Crystal record: InSnIBr2 (C2/m)

InSnIBr2 was modelled from InSnI3 (C2/m) by replacing 66.7% of the I by Br in an ordered pattern.

The geometry is from HSE06 (our DFT code, 420 eV cutoff) under symmetry constraints. Values from r2SCAN (our DFT code) and r2SCAN+SOC (our DFT code) follow a separate relaxation.

Computing times, on virtual CPUs of a shared AMD EPYC server
Method | k-points | One run
HSE06 (our DFT code) | 5×5×2 | 50 s on 4 CPUs
r2SCAN (our DFT code) | 6×6×2 | 82 s on 1 CPU
r2SCAN+SOC (our DFT code) | 6×6×2 | 71 s on 2 CPUs
DD-r2SCANH (our DFT code) | 4×4×1 | 2 min on 2 CPUs
One run is the wall time to compute the 10-atom cell from scratch, at fixed geometry with those k-points, plus any analysis of its bands, orbitals and charges, which differs between methods. One run of DD-r2SCANH (our DFT code) leaves out the run for its permittivity. Semilocal runs correct the energies, forces and stresses of HSE06 (our DFT code) for a coarse k-mesh, and a single run's time leaves them out.

The formation energy's elemental references include the Br2 molecule and the I2 molecule. The HSE06 k-mesh is coarse, which can put its gap about 0.05 eV off.

The crystal is monoclinic (C2/m). Its primitive cell in POSCAR format:
InSnIBr2
1.0
7.522 -2.2723 -0.4765
7.522 2.2723 -0.4765
-4.068 0 12.1504
In Sn Br I
2 2 4 2
Direct
0.0233 0.0233 0.3643
0.9767 0.9767 0.6357
0.2385 0.2385 0.1689
0.7615 0.7615 0.8311
0.1479 0.1479 0.8722
0.8521 0.8521 0.1278
0.3663 0.3663 0.385
0.6337 0.6337 0.615
0.3859 0.3859 0.7716
0.6141 0.6141 0.2284

Sn has 4 Br at 2.71 to 3.52 and 2 I at 3.22 Å.

At 0 K, HSE06 finds a vibration that is very soft or unstable, though PBEsol in our DFT code finds no imaginary vibration at the zone centre.

Property | HSE06 | r2SCAN | r2SCAN+SOC
Band gap (eV) | 2.23 | 1.74 | 1.64
Formation energy (eV/atom) | −0.740 | −0.816 | −0.804
Volume per atom (Å³) | 40.65 | 39.14 | 39.19
Harmonic-mean electron mass (m_e) | n/a | 0.383 | n/a
Harmonic-mean hole mass (m_e) | n/a | 0.52 | n/a

In HSE06 the gap is direct. Local-orbital LDA in the program SIESTA disagrees on the volume per atom, giving 33.94 Å³.